Relaxed structures: ThAu

One point defect at a time was put into strained ThAu: Au vacancy; Th vacancy; H interstitial. The perfect cell has 24 atoms. Its lattice was held, and the atoms relaxed.

ThAu (Cmcm), under +1.5% of biaxial strain in the (001) plane, relaxed in PBEsol:
{"group": "Cmcm", "cell": {"a": 3.839, "b": 11.885, "c": 4.454}, "sites": [["Au", "4c", 0, 0.4244, 0.75], ["Th", "4c", 0, 0.1499, 0.75]]}

ThAu (Cmcm), under +1.5% of biaxial strain in the (001) plane, relaxed in r2SCAN:
{"group": "Cmcm", "cell": {"a": 3.839, "b": 11.885, "c": 4.577}, "sites": [["Au", "4c", 0, 0.4236, 0.75], ["Th", "4c", 0, 0.1488, 0.75]]}

A neutral Au vacancy in ThAu (Cmcm), under +1.5% of biaxial strain in the (001) plane, 24-atom cell, relaxed in PBEsol:
{"group": "Imm2", "cell": {"a": 8.907, "b": 11.516, "c": 11.885}, "sites": [["Au", "2b", 0, 0.5, 0.9562], ["Au", "4c", 0.2415, 0, 0.3078], ["Au", "4d", 0, 0.1815, 0.9541], ["Au", "4d", 0, 0.3399, 0.4485], ["Au", "8e", 0.2492, 0.1696, 0.798], ["Th", "2a", 0, 0, 0.7295], ["Th", "2b", 0, 0.5, 0.2263], ["Th", "4c", 0.2405, 0, 0.0212], ["Th", "4d", 0, 0.1665, 0.2218], ["Th", "4d", 0, 0.3368, 0.7245], ["Th", "8e", 0.2344, 0.1626, 0.5223]]}

A neutral Th vacancy in ThAu (Cmcm), under +1.5% of biaxial strain in the (001) plane, 24-atom cell, relaxed in PBEsol:
{"group": "Imm2", "cell": {"a": 8.907, "b": 11.516, "c": 11.885}, "sites": [["Au", "2a", 0, 0, 0.4421], ["Au", "2b", 0, 0.5, 0.9521], ["Au", "4c", 0.248, 0.5, 0.7931], ["Au", "4d", 0, 0.1868, 0.9535], ["Au", "4d", 0, 0.3443, 0.4603], ["Au", "8e", 0.2483, 0.1676, 0.7968], ["Th", "2b", 0, 0.5, 0.2277], ["Th", "4c", 0.2286, 0, 0.0122], ["Th", "4d", 0, 0.1704, 0.2253], ["Th", "4d", 0, 0.3352, 0.7308], ["Th", "8e", 0.2398, 0.1612, 0.5288]]}

A neutral H interstitial in ThAu (Cmcm), under +1.5% of biaxial strain in the (001) plane, 24-atom cell, relaxed in PBEsol:
{"group": "Imm2", "cell": {"a": 8.907, "b": 11.516, "c": 11.885}, "sites": [["Au", "2a", 0, 0, 0.9456], ["Au", "2b", 0, 0.5, 0.4495], ["Au", "4c", 0.2477, 0.5, 0.2967], ["Au", "4d", 0, 0.1765, 0.4473], ["Au", "4d", 0, 0.3407, 0.9552], ["Au", "8e", 0.2485, 0.3336, 0.7998], ["H", "2a", 0, 0, 0.6191], ["Th", "2a", 0, 0, 0.2231], ["Th", "2b", 0, 0.5, 0.7226], ["Th", "4c", 0.2359, 0, 0.5206], ["Th", "4d", 0, 0.1696, 0.7285], ["Th", "4d", 0, 0.3334, 0.2236], ["Th", "8e", 0.2468, 0.1647, 0.0249]]}

A neutral H interstitial in ThAu (Cmcm), under +1.5% of biaxial strain in the (001) plane, 24-atom cell, relaxed in r2SCAN:
{"group": "Imm2", "cell": {"a": 9.153, "b": 11.516, "c": 11.885}, "sites": [["Au", "2a", 0, 0, 0.9451], ["Au", "2b", 0, 0.5, 0.4519], ["Au", "4c", 0.2466, 0.5, 0.296], ["Au", "4d", 0, 0.1782, 0.4475], ["Au", "4d", 0, 0.3435, 0.9563], ["Au", "8e", 0.2483, 0.3333, 0.7989], ["H", "2a", 0, 0, 0.6204], ["Th", "2a", 0, 0, 0.223], ["Th", "2b", 0, 0.5, 0.7243], ["Th", "4c", 0.233, 0, 0.5194], ["Th", "4d", 0, 0.1696, 0.73], ["Th", "4d", 0, 0.3337, 0.2242], ["Th", "8e", 0.2456, 0.1651, 0.024]]}
